Relaxed structures: MgZnO2

Biaxial strain was applied to MgZnO2 in the (0001) plane. Positive strain is tensile. Indices refer to the conventional cell of the ordered crystal (R-3m). On the cubic axes of the simpler crystal in which Mg and Zn aren't told apart, (0001) is of the type {111}. The atoms and the rest of the lattice relaxed, so that the only stress is the imposed one.

MgZnO2 (R-3m), -1.5% biaxial strain in the (0001) plane, relaxed in PBE (Quantum ESPRESSO):
{"group": "R-3m", "cell": {"a": 2.997, "c": 14.939}, "sites": [["Mg", "3a", 0, 0, 0], ["O", "6c", 0, 0, 0.2529], ["Zn", "3b", 0, 0, 0.5]]}

MgZnO2 (R-3m), -0.75% biaxial strain in the (0001) plane, relaxed in PBE (Quantum ESPRESSO):
{"group": "R-3m", "cell": {"a": 3.019, "c": 14.875}, "sites": [["Mg", "3a", 0, 0, 0], ["O", "6c", 0, 0, 0.2528], ["Zn", "3b", 0, 0, 0.5]]}

MgZnO2 (R-3m), +0.75% biaxial strain in the (0001) plane, relaxed in PBE (Quantum ESPRESSO):
{"group": "R-3m", "cell": {"a": 3.065, "c": 14.749}, "sites": [["Mg", "3a", 0, 0, 0], ["O", "6c", 0, 0, 0.2526], ["Zn", "3b", 0, 0, 0.5]]}

MgZnO2 (R-3m), +1.5% biaxial strain in the (0001) plane, relaxed in PBE (Quantum ESPRESSO):
{"group": "R-3m", "cell": {"a": 3.088, "c": 14.685}, "sites": [["Mg", "3a", 0, 0, 0], ["O", "6c", 0, 0, 0.2525], ["Zn", "3b", 0, 0, 0.5]]}

MgZnO2 (R-3m), +1.5% biaxial strain in the (0001) plane, other dimensions held, relaxed in PBE (Quantum ESPRESSO):
{"group": "R-3m", "cell": {"a": 3.088, "c": 14.812}, "sites": [["Mg", "3a", 0, 0, 0], ["O", "6c", 0, 0, 0.2525], ["Zn", "3b", 0, 0, 0.5]]}
